Relaxed structures: YRu2AsP

In YRu2AsP, a fraction x of the Ru atoms was replaced by Fe. Every composition used one cell of 10 atoms with 4 of these sites, and the atoms and the lattice relaxed.

YRu2AsP (Fmm2), relaxed in r2SCAN:
{"group": "Fmm2", "cell": {"a": 5.781, "b": 5.786, "c": 9.872}, "sites": [["As", "4a", 0, 0, 0.3759], ["P", "4a", 0, 0, 0.6312], ["Ru", "8b", 0.25, 0.25, 0.2406], ["Y", "4a", 0, 0, 0.9999]]}

YRu2AsP (Fmm2), relaxed in PBEsol:
{"group": "Fmm2", "cell": {"a": 5.747, "b": 5.75, "c": 9.791}, "sites": [["As", "4a", 0, 0, 0.3774], ["P", "4a", 0, 0, 0.63], ["Ru", "8b", 0.25, 0.25, 0.2408], ["Y", "4a", 0, 0, 0.9994]]}

YRu2AsP (Fmm2), relaxed in HSE06:
{"group": "Fmm2", "cell": {"a": 5.762, "b": 5.768, "c": 9.774}, "sites": [["As", "4a", 0, 0, 0.3755], ["P", "4a", 0, 0, 0.6311], ["Ru", "8b", 0.25, 0.25, 0.241], ["Y", "4a", 0, 0, 0.9998]]}

YRu2AsP (Fmm2), relaxed in HISS+SOC:
{"group": "Fmm2", "cell": {"a": 5.752, "b": 5.758, "c": 9.69}, "sites": [["As", "4a", 0, 0, 0.3755], ["P", "4a", 0, 0, 0.6309], ["Ru", "8b", 0.25, 0.25, 0.2411], ["Y", "4a", 0, 0, 0.9997]]}

Y2FeRu3As2P2 (C2), relaxed in PBEsol:
{"group": "C2", "cell": {"a": 5.679, "b": 9.767, "c": 5.676, "beta": 90.02}, "sites": [["As", "4c", 0.2427, 0.1258, 0.7578], ["Fe", "2a", 0, 0.9907, 0], ["P", "4c", 0.242, 0.8814, 0.2422], ["Ru", "2a", 0, 0.4907, 0], ["Ru", "2b", 0, 0.4899, 0.5], ["Ru", "2b", 0, 0.9916, 0.5], ["Y", "4c", 0.2465, 0.7496, 0.7491]]}

Y2FeRu3As2P2 (C2), relaxed in HSE06:
{"group": "C2", "cell": {"a": 5.701, "b": 9.731, "c": 5.696, "beta": 90.1}, "sites": [["As", "4c", 0.2426, 0.376, 0.7426], ["Fe", "2b", 0, 0.5097, 0.5], ["P", "4c", 0.2427, 0.6177, 0.257], ["Ru", "2a", 0, 0.0099, 0], ["Ru", "2a", 0, 0.508, 0], ["Ru", "2b", 0, 0.0087, 0.5], ["Y", "4c", 0.2464, 0.7499, 0.7495]]}

Y2FeRu3As2P2 (C2), relaxed in HISS+SOC:
{"group": "C2", "cell": {"a": 5.695, "b": 9.635, "c": 5.691, "beta": 90.18}, "sites": [["As", "4c", 0.2425, 0.3761, 0.7426], ["Fe", "2b", 0, 0.51, 0.5], ["P", "4c", 0.2431, 0.6178, 0.2565], ["Ru", "2a", 0, 0.0094, 0], ["Ru", "2a", 0, 0.5077, 0], ["Ru", "2b", 0, 0.0085, 0.5], ["Y", "4c", 0.2465, 0.75, 0.7489]]}

YFeRuAsP (C2), relaxed in r2SCAN:
{"group": "C2", "cell": {"a": 5.628, "b": 9.875, "c": 3.98, "beta": 134.96}, "sites": [["As", "2a", 0, 0.6268, 0], ["Fe", "2b", 0, 0.7611, 0.5], ["P", "2a", 0, 0.3663, 0], ["Ru", "2b", 0, 0.2582, 0.5], ["Y", "2a", 0, 0.9993, 0]]}

YFeRuAsP (C2), relaxed in PBEsol:
{"group": "C2", "cell": {"a": 5.595, "b": 9.779, "c": 3.956, "beta": 134.96}, "sites": [["As", "2a", 0, 0.3749, 0], ["Fe", "2b", 0, 0.7397, 0.5], ["P", "2a", 0, 0.6322, 0], ["Ru", "2b", 0, 0.2415, 0.5], ["Y", "2a", 0, 0.0001, 0]]}

YFeRuAsP (C2), relaxed in HSE06:
{"group": "C2", "cell": {"a": 5.621, "b": 9.726, "c": 3.968, "beta": 134.87}, "sites": [["As", "2a", 0, 0.6272, 0], ["Fe", "2b", 0, 0.7606, 0.5], ["P", "2a", 0, 0.3667, 0], ["Ru", "2b", 0, 0.2578, 0.5], ["Y", "2a", 0, 0.9994, 0]]}

YFeRuAsP (C2), relaxed in HISS+SOC:
{"group": "C2", "cell": {"a": 5.619, "b": 9.622, "c": 3.963, "beta": 134.84}, "sites": [["As", "2a", 0, 0.6273, 0], ["Fe", "2b", 0, 0.7606, 0.5], ["P", "2a", 0, 0.3667, 0], ["Ru", "2b", 0, 0.2576, 0.5], ["Y", "2a", 0, 0.9995, 0]]}

Y2Fe3RuAs2P2 (C2), relaxed in PBEsol:
{"group": "C2", "cell": {"a": 5.52, "b": 9.724, "c": 5.517, "beta": 90.02}, "sites": [["As", "4c", 0.2418, 0.122, 0.7419], ["Fe", "2a", 0, 0.9903, 0], ["Fe", "2b", 0, 0.4903, 0.5], ["Fe", "2b", 0, 0.991, 0.5], ["P", "4c", 0.2422, 0.8846, 0.2582], ["Ru", "2a", 0, 0.4911, 0], ["Y", "4c", 0.2469, 0.7503, 0.7505]]}

Y2Fe3RuAs2P2 (C2), relaxed in HSE06:
{"group": "C2", "cell": {"a": 5.545, "b": 9.64, "c": 5.543, "beta": 90.09}, "sites": [["As", "4c", 0.2417, 0.3801, 0.758], ["Fe", "2a", 0, 0.0096, 0], ["Fe", "2a", 0, 0.5088, 0], ["Fe", "2b", 0, 0.5098, 0.5], ["P", "4c", 0.2424, 0.6141, 0.2419], ["Ru", "2b", 0, 0.0084, 0.5], ["Y", "4c", 0.2469, 0.7492, 0.751]]}

Y2Fe3RuAs2P2 (C2), relaxed in HISS+SOC:
{"group": "C2", "cell": {"a": 5.547, "b": 9.506, "c": 5.545, "beta": 90.11}, "sites": [["As", "4c", 0.2417, 0.8804, 0.2579], ["Fe", "2a", 0, 0.0097, 0], ["Fe", "2b", 0, 0.0088, 0.5], ["Fe", "2b", 0, 0.5094, 0.5], ["P", "4c", 0.2424, 0.1138, 0.7418], ["Ru", "2a", 0, 0.5083, 0], ["Y", "4c", 0.2468, 0.2494, 0.2517]]}

YFe2AsP (Fmm2), relaxed in r2SCAN:
{"group": "Fmm2", "cell": {"a": 5.459, "b": 5.461, "c": 9.813}, "sites": [["As", "4a", 0, 0, 0.3677], ["Fe", "8b", 0.25, 0.25, 0.2404], ["P", "4a", 0, 0, 0.6385], ["Y", "4a", 0, 0, 0.0013]]}

YFe2AsP (Fmm2), relaxed in PBEsol:
{"group": "Fmm2", "cell": {"a": 5.431, "b": 5.434, "c": 9.694}, "sites": [["As", "4a", 0, 0, 0.3698], ["Fe", "8b", 0.25, 0.25, 0.2406], ["P", "4a", 0, 0, 0.6365], ["Y", "4a", 0, 0, 0.0008]]}

YFe2AsP (Fmm2), relaxed in HSE06:
{"group": "Fmm2", "cell": {"a": 5.455, "b": 5.456, "c": 9.591}, "sites": [["As", "4a", 0, 0, 0.6326], ["Fe", "8b", 0.25, 0.25, 0.2593], ["P", "4a", 0, 0, 0.3617], ["Y", "4a", 0, 0, 0.9988]]}

YFe2AsP (Fmm2), relaxed in HISS+SOC:
{"group": "Fmm2", "cell": {"a": 5.456, "b": 5.458, "c": 9.444}, "sites": [["As", "4a", 0, 0, 0.6332], ["Fe", "8b", 0.25, 0.25, 0.2592], ["P", "4a", 0, 0, 0.3611], ["Y", "4a", 0, 0, 0.999]]}
